Computed properties of CaMg2CdTe2Se2 (I4/mmm)

This crystal was derived from CaMg2MnSe4 (I4/mmm) by replacing Mn by Cd, then replacing 50% of the Se by Te in an ordered pattern.

PBEsol: plane-wave DFT (VASP), gave the structure
HSE06: hybrid DFT (VASP), relaxed for itself
PET-MAD-S 1.6: machine-learned potential, relaxed for itself

Computing times, on virtual CPUs of a shared Intel Xeon server
Method | k-points | One run
PBEsol (VASP) | 6×6×6 | not given
r2SCAN (GPAW) | 6×6×6 | 6.3 min on 6 CPUs
rMS-RPBEl (VASP) | 6×6×6 | not given
r2SCANh (VASP) | 3×3×3 | not given
HSE06 (VASP) | 3×3×3 | not given
PET-MAD-S 1.6 | n/a | under 1 s on 1 CPU
One run is the wall time to compute the 8-atom cell from scratch, at fixed geometry with those k-points, plus any analysis of its bands, orbitals and charges, which differs between methods. Semilocal runs correct the energies, forces and stresses of r2SCANh (VASP) and HSE06 (VASP) for a coarse k-mesh, and a single run's time leaves them out.

A machine-learned potential finds that this structure, once disturbed, distorts and gains at least 9 meV per atom. Spin-orbit coupling is left out of the properties listed below, though the crystal holds Te. The HSE06 k-mesh is coarse, which can put its gap about 0.05 eV off.

data_CaMg2CdTe2Se2
_symmetry_space_group_name_H-M 'I4/mmm'
_symmetry_Int_Tables_number 139
_cell_length_a 5.844
_cell_length_b 5.844
_cell_length_c 11.718
_cell_angle_alpha 90
_cell_angle_beta 90
_cell_angle_gamma 90
loop_
_atom_site_label
_atom_site_fract_x
_atom_site_fract_y
_atom_site_fract_z
Mg1 0 0.5 0.25
Ca1 0 0 0
Cd1 0 0 0.5
Se1 0 0.5 0
Te1 0 0 0.259

Property | Method and value
Band gap (eV) | PBEsol gives 0.52, HSE06 gives 1.21
Formation energy (eV/atom) | PBEsol gives −1.007, HSE06 gives −1.152, PET-MAD-S 1.6 gives −1.217
Volume per atom (Å³) | PBEsol gives 25.01, HSE06 gives 25.53, PET-MAD-S 1.6 gives 25.67
Bulk modulus (GPa) | PBEsol gives 54, PET-MAD-S 1.6 gives 52
Harmonic-mean electron mass (m_e) | PBEsol gives 0.231, HSE06 gives 0.233
Harmonic-mean hole mass (m_e) | PBEsol gives 0.64, HSE06 gives 0.73

In PBEsol the gap is indirect; the valence edge is mainly Se p; the conduction edge is mainly Mg s.

At 0 K, PBEsol finds it unstable, with imaginary vibration at the zone centre (down to 62i cm⁻¹).